Monoclinic Ba3Pd2P4 from first principles

Ba3Pd2P4 was modelled from Ba3Ag2Sb4 (C2/m) by replacing Sb by P, then replacing Ag by Pd.

How was it computed?
The DFT code relaxed the cell in PBEsol, with the DFT code's soft PAW datasets, plane waves to 420 eV, Gaussian smearing of 0.1 eV. A copy was also relaxed with the hybrid HSE06 and the machine-learned potential PET-OMat-S.

Computing times, on virtual CPUs of a shared AMD EPYC server
Method | k-points | One run
PBEsol | 8×8×4 | 77 s on 1 CPU
r2SCAN | 8×8×4 | 68 s on 1 CPU
HISS | 8×8×4 | 74 s on 8 CPUs
HSE06 | 8×8×4 | 72 s on 8 CPUs
PET-OMat-S | n/a | under 1 s on 1 CPU
One run is the wall time to compute the 9-atom cell from scratch, at fixed geometry with those k-points, plus any analysis of its bands, orbitals and charges, which differs between methods.

The formation energy's elemental references include orthorhombic P. HSE06 tends to make a metal's bands too wide and its moments too large, so a GGA is often nearer to measurement. The density of states is a broadened average over interpolated bands, and can be 20% or more from the value at the Fermi level itself.

Where are the atoms?
The crystal is monoclinic (C2/m). Its primitive cell in POSCAR format:
Ba3Pd2P4
1.0
-0.772 -2.082 -5.832
-0.772 2.082 -5.832
8.4805 0 -0.5569
Pd P Ba
2 4 3
Direct
0.388 0.388 0.722
0.612 0.612 0.278
0.0515 0.0515 0.3919
0.9485 0.9485 0.6081
0.2788 0.2788 0.9456
0.7212 0.7212 0.0544
0 0 0
0.3346 0.3346 0.3317
0.6654 0.6654 0.6683

What does the calculation predict?
Property | PBEsol | HSE06 | PET-OMat-S
Formation energy (eV/atom) | −0.994 | −1.068 | −0.920
Volume per atom (Å³) | 23.08 | 23.80 | 24.35
Bulk modulus (GPa) | 74 | n/a | 63
Density of states at E_F (states/eV per atom) | 0.27 | 0.15 | n/a
Shear modulus (GPa) | 39 | n/a | 36
Debye temperature from elasticity (K) | 297 | n/a | 287

It has no band gap in PBEsol. It has none in HISS or HSE06 either. With 10×10×5 k-points in place of 8×8×4, PBEsol gives a density of states at E_F of 0.32 states/eV per atom.

What is known of its stability?
At 0 K, PBEsol finds no imaginary vibration at the zone centre, though r2SCAN in a DFT program finds it unstable, with imaginary vibration at the zone centre (down to 122i cm⁻¹).